Relaxed structures: SiO2

In SiO2, one Si atom in 16 was replaced by Ga, Sb or Bi. All runs used one cell of 48 atoms, in which the atoms and the lattice relaxed.

Ga substituting for Si in SiO2 (I-42d), 1 in 16, spin-polarized, relaxed in r2SCAN:
{"group": "I-4", "cell": {"a": 9.951, "c": 14.731}, "sites": [["Ga", "2d", 0, 0.5, 0.75], ["O", "8g", 0.0396, 0.8744, 0.812], ["O", "8g", 0.0407, 0.8742, 0.3142], ["O", "8g", 0.0465, 0.376, 0.3131], ["O", "8g", 0.0738, 0.3675, 0.8182], ["O", "8g", 0.1197, 0.7008, 0.9327], ["O", "8g", 0.1235, 0.2107, 0.4415], ["O", "8g", 0.1257, 0.193, 0.9444], ["O", "8g", 0.1295, 0.7044, 0.4353], ["Si", "2c", 0, 0.5, 0.25], ["Si", "4e", 0, 0, 0.2517], ["Si", "8g", 0.0001, 0.2523, 0.3764], ["Si", "8g", 0.01, 0.2475, 0.8765], ["Si", "8g", 0.2437, 0.748, 0.9956]]}

Ga substituting for Si in SiO2 (I-42d), 1 in 16, spin-polarized, relaxed in PBEsol:
{"group": "I-4", "cell": {"a": 10.036, "c": 14.789}, "sites": [["Ga", "2d", 0, 0.5, 0.75], ["O", "8g", 0.0374, 0.8742, 0.8118], ["O", "8g", 0.0387, 0.8742, 0.3143], ["O", "8g", 0.0449, 0.376, 0.3131], ["O", "8g", 0.0723, 0.3685, 0.8187], ["O", "8g", 0.1199, 0.7027, 0.9326], ["O", "8g", 0.1234, 0.2124, 0.4417], ["O", "8g", 0.1257, 0.1943, 0.9445], ["O", "8g", 0.1294, 0.7061, 0.4353], ["Si", "2c", 0, 0.5, 0.25], ["Si", "4e", 0, 0, 0.2517], ["Si", "8g", 0.0002, 0.2524, 0.3764], ["Si", "8g", 0.0102, 0.2479, 0.8764], ["Si", "8g", 0.2437, 0.7482, 0.9956]]}

Ga substituting for Si in SiO2 (I-42d), 1 in 16, spin-polarized, relaxed in r2SCAN+rVV10:
{"group": "I-4", "cell": {"a": 9.778, "c": 14.688}, "sites": [["Ga", "2d", 0, 0.5, 0.75], ["O", "8g", 0.0473, 0.8742, 0.8116], ["O", "8g", 0.0488, 0.8742, 0.3145], ["O", "8g", 0.0536, 0.3761, 0.3131], ["O", "8g", 0.0795, 0.3669, 0.8177], ["O", "8g", 0.1196, 0.6945, 0.933], ["O", "8g", 0.1235, 0.2036, 0.4416], ["O", "8g", 0.1257, 0.1864, 0.9436], ["O", "8g", 0.1295, 0.6965, 0.4356], ["Si", "2c", 0, 0.5, 0.25], ["Si", "4e", 0, 0, 0.2521], ["Si", "8g", 0, 0.2526, 0.3766], ["Si", "8g", 0.0097, 0.2472, 0.8761], ["Si", "8g", 0.2437, 0.7485, 0.9959]]}

Ga substituting for Si in SiO2 (I-42d), 1 in 16, spin-polarized, relaxed in HSE06:
{"group": "I-4", "cell": {"a": 10.075, "c": 14.735}, "sites": [["Ga", "2d", 0, 0.5, 0.75], ["O", "8g", 0.0346, 0.8746, 0.8114], ["O", "8g", 0.0352, 0.8745, 0.3146], ["O", "8g", 0.0399, 0.3758, 0.313], ["O", "8g", 0.0694, 0.3677, 0.8186], ["O", "8g", 0.1204, 0.7066, 0.9321], ["O", "8g", 0.1237, 0.2169, 0.4413], ["O", "8g", 0.1254, 0.1982, 0.9445], ["O", "8g", 0.129, 0.7103, 0.4358], ["Si", "2c", 0, 0.5, 0.25], ["Si", "4e", 0, 0, 0.252], ["Si", "8g", 0, 0.7479, 0.3765], ["Si", "8g", 0.0093, 0.2463, 0.8763], ["Si", "8g", 0.2437, 0.7481, 0.9956]]}

Sb substituting for Si in SiO2 (I-42d), 1 in 16, spin-polarized, relaxed in r2SCAN:
{"group": "I-4", "cell": {"a": 9.976, "c": 14.744}, "sites": [["O", "8g", 0.0364, 0.8744, 0.8136], ["O", "8g", 0.0372, 0.8744, 0.3137], ["O", "8g", 0.0433, 0.3761, 0.3136], ["O", "8g", 0.0918, 0.3601, 0.8225], ["O", "8g", 0.112, 0.6956, 0.9306], ["O", "8g", 0.1196, 0.2168, 0.4444], ["O", "8g", 0.1287, 0.1844, 0.9494], ["O", "8g", 0.136, 0.709, 0.4327], ["Sb", "2d", 0, 0.5, 0.75], ["Si", "2c", 0, 0.5, 0.25], ["Si", "4e", 0, 0, 0.2504], ["Si", "8g", 0.0024, 0.7477, 0.3766], ["Si", "8g", 0.0179, 0.2421, 0.8796], ["Si", "8g", 0.237, 0.7436, 0.9927]]}

Sb substituting for Si in SiO2 (I-42d), 1 in 16, spin-polarized, relaxed in PBEsol:
{"group": "I-4", "cell": {"a": 10.044, "c": 14.789}, "sites": [["O", "8g", 0.0358, 0.8743, 0.8136], ["O", "8g", 0.0364, 0.8745, 0.3136], ["O", "8g", 0.0423, 0.376, 0.3135], ["O", "8g", 0.0913, 0.3605, 0.8227], ["O", "8g", 0.1125, 0.6963, 0.9305], ["O", "8g", 0.1198, 0.2175, 0.4442], ["O", "8g", 0.1284, 0.1852, 0.9496], ["O", "8g", 0.1357, 0.7101, 0.4329], ["Sb", "2d", 0, 0.5, 0.75], ["Si", "2c", 0, 0.5, 0.25], ["Si", "4e", 0, 0, 0.2502], ["Si", "8g", 0.0024, 0.7478, 0.3766], ["Si", "8g", 0.0176, 0.2424, 0.8796], ["Si", "8g", 0.2372, 0.7437, 0.9928]]}

Sb substituting for Si in SiO2 (I-42d), 1 in 16, spin-polarized, relaxed in r2SCAN+rVV10:
{"group": "I-4", "cell": {"a": 9.818, "c": 14.704}, "sites": [["O", "8g", 0.0438, 0.8743, 0.8134], ["O", "8g", 0.0452, 0.8745, 0.314], ["O", "8g", 0.05, 0.3761, 0.3137], ["O", "8g", 0.0965, 0.359, 0.8218], ["O", "8g", 0.1113, 0.6903, 0.9311], ["O", "8g", 0.1194, 0.2103, 0.4447], ["O", "8g", 0.1291, 0.1783, 0.9483], ["O", "8g", 0.1366, 0.7015, 0.433], ["Sb", "2d", 0, 0.5, 0.75], ["Si", "2c", 0, 0.5, 0.25], ["Si", "4e", 0, 0, 0.2507], ["Si", "8g", 0.0027, 0.7473, 0.3768], ["Si", "8g", 0.0178, 0.2416, 0.8793], ["Si", "8g", 0.2367, 0.7439, 0.993]]}

Sb substituting for Si in SiO2 (I-42d), 1 in 16, spin-polarized, relaxed in HSE06:
{"group": "I-4", "cell": {"a": 10.115, "c": 14.78}, "sites": [["O", "8g", 0.0281, 0.8745, 0.8135], ["O", "8g", 0.0284, 0.8746, 0.3137], ["O", "8g", 0.0352, 0.3759, 0.3135], ["O", "8g", 0.0864, 0.3615, 0.8229], ["O", "8g", 0.1126, 0.7017, 0.9298], ["O", "8g", 0.1195, 0.2243, 0.4443], ["O", "8g", 0.1287, 0.1909, 0.9503], ["O", "8g", 0.1357, 0.7175, 0.4326], ["Sb", "2d", 0, 0.5, 0.75], ["Si", "2c", 0, 0.5, 0.25], ["Si", "4e", 0, 0, 0.2503], ["Si", "8g", 0.0023, 0.748, 0.3765], ["Si", "8g", 0.0184, 0.2425, 0.8798], ["Si", "8g", 0.237, 0.7431, 0.9924]]}

Bi substituting for Si in SiO2 (I-42d), 1 in 16, spin-polarized, relaxed in r2SCAN:
{"group": "I-4", "cell": {"a": 9.99, "c": 14.773}, "sites": [["Bi", "2d", 0, 0.5, 0.75], ["O", "8g", 0.0317, 0.8737, 0.8137], ["O", "8g", 0.0328, 0.8741, 0.3139], ["O", "8g", 0.0421, 0.3765, 0.314], ["O", "8g", 0.1036, 0.3569, 0.8266], ["O", "8g", 0.1078, 0.6942, 0.9286], ["O", "8g", 0.1171, 0.2213, 0.4469], ["O", "8g", 0.1305, 0.1805, 0.9523], ["O", "8g", 0.1395, 0.7116, 0.4308], ["Si", "2c", 0, 0.5, 0.25], ["Si", "4e", 0, 0, 0.2503], ["Si", "8g", 0.003, 0.747, 0.3771], ["Si", "8g", 0.0235, 0.2407, 0.8809], ["Si", "8g", 0.2334, 0.7414, 0.9905]]}

Bi substituting for Si in SiO2 (I-42d), 1 in 16, spin-polarized, relaxed in PBEsol:
{"group": "I-4", "cell": {"a": 10.059, "c": 14.816}, "sites": [["Bi", "2d", 0, 0.5, 0.75], ["O", "8g", 0.0316, 0.8738, 0.8137], ["O", "8g", 0.0325, 0.8743, 0.3139], ["O", "8g", 0.0409, 0.3763, 0.3139], ["O", "8g", 0.1021, 0.3573, 0.8267], ["O", "8g", 0.1087, 0.6951, 0.9288], ["O", "8g", 0.1175, 0.2216, 0.4464], ["O", "8g", 0.13, 0.1813, 0.9522], ["O", "8g", 0.1389, 0.7125, 0.4312], ["Si", "2c", 0, 0.5, 0.25], ["Si", "4e", 0, 0, 0.2503], ["Si", "8g", 0.0031, 0.7472, 0.377], ["Si", "8g", 0.0227, 0.2409, 0.8808], ["Si", "8g", 0.2339, 0.7417, 0.9909]]}

Bi substituting for Si in SiO2 (I-42d), 1 in 16, spin-polarized, relaxed in r2SCAN+rVV10:
{"group": "I-4", "cell": {"a": 9.827, "c": 14.727}, "sites": [["Bi", "2d", 0, 0.5, 0.75], ["O", "8g", 0.0397, 0.8736, 0.8135], ["O", "8g", 0.0418, 0.8742, 0.3143], ["O", "8g", 0.0493, 0.3765, 0.3141], ["O", "8g", 0.1069, 0.6888, 0.9292], ["O", "8g", 0.1082, 0.3554, 0.8257], ["O", "8g", 0.1168, 0.2145, 0.4473], ["O", "8g", 0.1309, 0.174, 0.9509], ["O", "8g", 0.1402, 0.7032, 0.4313], ["Si", "2c", 0, 0.5, 0.25], ["Si", "4e", 0, 0, 0.2508], ["Si", "8g", 0.0035, 0.7465, 0.3774], ["Si", "8g", 0.0234, 0.2399, 0.8804], ["Si", "8g", 0.233, 0.7418, 0.9909]]}

Bi substituting for Si in SiO2 (I-42d), 1 in 16, spin-polarized, relaxed in HSE06:
{"group": "I-4", "cell": {"a": 10.125, "c": 14.806}, "sites": [["Bi", "2d", 0, 0.5, 0.75], ["O", "8g", 0.0228, 0.8739, 0.8136], ["O", "8g", 0.0233, 0.8743, 0.3138], ["O", "8g", 0.0344, 0.3763, 0.3138], ["O", "8g", 0.098, 0.359, 0.8269], ["O", "8g", 0.1088, 0.7001, 0.9277], ["O", "8g", 0.1172, 0.2285, 0.4468], ["O", "8g", 0.1302, 0.1874, 0.9535], ["O", "8g", 0.1388, 0.7202, 0.4304], ["Si", "2c", 0, 0.5, 0.25], ["Si", "4e", 0, 0, 0.2502], ["Si", "8g", 0.0026, 0.7474, 0.3769], ["Si", "8g", 0.0239, 0.2414, 0.8811], ["Si", "8g", 0.2337, 0.741, 0.99]]}
